Relaxed structures: Ge5Si4C

Biaxial strain was applied to Ge5Si4C in the (001) plane. Positive strain is tensile. Indices refer to the conventional cell of the ordered crystal (Imm2). The atoms and the rest of the lattice relaxed, so that the only stress is the imposed one.

Ge5Si4C (Imm2), relaxed in PBEsol (VASP):
{"group": "Imm2", "cell": {"a": 3.734, "b": 3.814, "c": 26.81}, "sites": [["C", "2a", 0, 0, 0.8946], ["Ge", "2a", 0, 0, 0.1007], ["Ge", "2a", 0, 0, 0.4903], ["Ge", "2b", 0, 0.5, 0.5441], ["Ge", "2b", 0, 0.5, 0.7574], ["Ge", "2b", 0, 0.5, 0.9335], ["Si", "2a", 0, 0, 0.3109], ["Si", "2a", 0, 0, 0.7049], ["Si", "2b", 0, 0.5, 0.1531], ["Si", "2b", 0, 0.5, 0.3607]]}

Ge5Si4C (Imm2), -3% biaxial strain in the (001) plane, relaxed in r2SCAN (VASP):
{"group": "Imm2", "cell": {"a": 3.645, "b": 3.688, "c": 27.431}, "sites": [["C", "2b", 0, 0.5, 0.8952], ["Ge", "2a", 0, 0, 0.5448], ["Ge", "2a", 0, 0, 0.7567], ["Ge", "2a", 0, 0, 0.9351], ["Ge", "2b", 0, 0.5, 0.1004], ["Ge", "2b", 0, 0.5, 0.4908], ["Si", "2a", 0, 0, 0.1529], ["Si", "2a", 0, 0, 0.3602], ["Si", "2b", 0, 0.5, 0.3097], ["Si", "2b", 0, 0.5, 0.7041]]}

Ge5Si4C (Imm2), -3% biaxial strain in the (001) plane, relaxed in PBEsol (VASP):
{"group": "Imm2", "cell": {"a": 3.623, "b": 3.699, "c": 27.482}, "sites": [["C", "2a", 0, 0, 0.8952], ["Ge", "2a", 0, 0, 0.1007], ["Ge", "2a", 0, 0, 0.4905], ["Ge", "2b", 0, 0.5, 0.5442], ["Ge", "2b", 0, 0.5, 0.7571], ["Ge", "2b", 0, 0.5, 0.9335], ["Si", "2a", 0, 0, 0.3105], ["Si", "2a", 0, 0, 0.7047], ["Si", "2b", 0, 0.5, 0.1529], ["Si", "2b", 0, 0.5, 0.3607]]}

Ge5Si4C (Imm2), -1.5% biaxial strain in the (001) plane, relaxed in r2SCAN (VASP):
{"group": "Imm2", "cell": {"a": 3.701, "b": 3.745, "c": 27.143}, "sites": [["C", "2b", 0, 0.5, 0.895], ["Ge", "2a", 0, 0, 0.5449], ["Ge", "2a", 0, 0, 0.7568], ["Ge", "2a", 0, 0, 0.9351], ["Ge", "2b", 0, 0.5, 0.1004], ["Ge", "2b", 0, 0.5, 0.4908], ["Si", "2a", 0, 0, 0.1529], ["Si", "2a", 0, 0, 0.3601], ["Si", "2b", 0, 0.5, 0.3098], ["Si", "2b", 0, 0.5, 0.7041]]}

Ge5Si4C (Imm2), -1.5% biaxial strain in the (001) plane, relaxed in PBEsol (VASP):
{"group": "Imm2", "cell": {"a": 3.679, "b": 3.756, "c": 27.146}, "sites": [["C", "2a", 0, 0, 0.895], ["Ge", "2a", 0, 0, 0.1007], ["Ge", "2a", 0, 0, 0.4904], ["Ge", "2b", 0, 0.5, 0.5442], ["Ge", "2b", 0, 0.5, 0.7572], ["Ge", "2b", 0, 0.5, 0.9335], ["Si", "2a", 0, 0, 0.3106], ["Si", "2a", 0, 0, 0.7048], ["Si", "2b", 0, 0.5, 0.153], ["Si", "2b", 0, 0.5, 0.3607]]}

Ge5Si4C (Imm2), +1.5% biaxial strain in the (001) plane, relaxed in r2SCAN (VASP):
{"group": "Imm2", "cell": {"a": 3.814, "b": 3.859, "c": 26.56}, "sites": [["C", "2a", 0, 0, 0.8945], ["Ge", "2a", 0, 0, 0.1005], ["Ge", "2a", 0, 0, 0.4907], ["Ge", "2b", 0, 0.5, 0.5449], ["Ge", "2b", 0, 0.5, 0.757], ["Ge", "2b", 0, 0.5, 0.9351], ["Si", "2a", 0, 0, 0.31], ["Si", "2a", 0, 0, 0.7043], ["Si", "2b", 0, 0.5, 0.1531], ["Si", "2b", 0, 0.5, 0.3599]]}

Ge5Si4C (Imm2), +1.5% biaxial strain in the (001) plane, relaxed in PBEsol (VASP):
{"group": "Imm2", "cell": {"a": 3.791, "b": 3.87, "c": 26.467}, "sites": [["C", "2b", 0, 0.5, 0.8942], ["Ge", "2a", 0, 0, 0.5441], ["Ge", "2a", 0, 0, 0.7576], ["Ge", "2a", 0, 0, 0.9334], ["Ge", "2b", 0, 0.5, 0.1007], ["Ge", "2b", 0, 0.5, 0.4901], ["Si", "2a", 0, 0, 0.1532], ["Si", "2a", 0, 0, 0.3607], ["Si", "2b", 0, 0.5, 0.3111], ["Si", "2b", 0, 0.5, 0.705]]}

Ge5Si4C (Imm2), +3% biaxial strain in the (001) plane, relaxed in r2SCAN (VASP):
{"group": "Imm2", "cell": {"a": 3.871, "b": 3.916, "c": 26.261}, "sites": [["C", "2b", 0, 0.5, 0.8942], ["Ge", "2a", 0, 0, 0.5449], ["Ge", "2a", 0, 0, 0.7572], ["Ge", "2a", 0, 0, 0.9351], ["Ge", "2b", 0, 0.5, 0.1006], ["Ge", "2b", 0, 0.5, 0.4906], ["Si", "2a", 0, 0, 0.1533], ["Si", "2a", 0, 0, 0.3598], ["Si", "2b", 0, 0.5, 0.3102], ["Si", "2b", 0, 0.5, 0.7044]]}

Ge5Si4C (Imm2), +3% biaxial strain in the (001) plane, relaxed in PBEsol (VASP):
{"group": "Imm2", "cell": {"a": 3.847, "b": 3.928, "c": 26.116}, "sites": [["C", "2a", 0, 0, 0.8937], ["Ge", "2a", 0, 0, 0.1007], ["Ge", "2a", 0, 0, 0.4899], ["Ge", "2b", 0, 0.5, 0.544], ["Ge", "2b", 0, 0.5, 0.7579], ["Ge", "2b", 0, 0.5, 0.9331], ["Si", "2a", 0, 0, 0.3115], ["Si", "2a", 0, 0, 0.7051], ["Si", "2b", 0, 0.5, 0.1533], ["Si", "2b", 0, 0.5, 0.3608]]}

Ge5Si4C (Imm2), +3% biaxial strain in the (001) plane, other dimensions held, relaxed in r2SCAN (VASP):
{"group": "Imm2", "cell": {"a": 3.871, "b": 3.916, "c": 26.849}, "sites": [["C", "2b", 0, 0.5, 0.8945], ["Ge", "2a", 0, 0, 0.5451], ["Ge", "2a", 0, 0, 0.7569], ["Ge", "2a", 0, 0, 0.9354], ["Ge", "2b", 0, 0.5, 0.1006], ["Ge", "2b", 0, 0.5, 0.4908], ["Si", "2a", 0, 0, 0.1532], ["Si", "2a", 0, 0, 0.3595], ["Si", "2b", 0, 0.5, 0.3098], ["Si", "2b", 0, 0.5, 0.7042]]}

Ge5Si4C (Imm2), +3% biaxial strain in the (001) plane, other dimensions held, relaxed in PBEsol (VASP):
{"group": "Imm2", "cell": {"a": 3.847, "b": 3.928, "c": 26.808}, "sites": [["C", "2a", 0, 0, 0.8941], ["Ge", "2a", 0, 0, 0.1009], ["Ge", "2a", 0, 0, 0.4903], ["Ge", "2b", 0, 0.5, 0.5443], ["Ge", "2b", 0, 0.5, 0.7575], ["Ge", "2b", 0, 0.5, 0.9337], ["Si", "2a", 0, 0, 0.3109], ["Si", "2a", 0, 0, 0.7049], ["Si", "2b", 0, 0.5, 0.1533], ["Si", "2b", 0, 0.5, 0.3602]]}
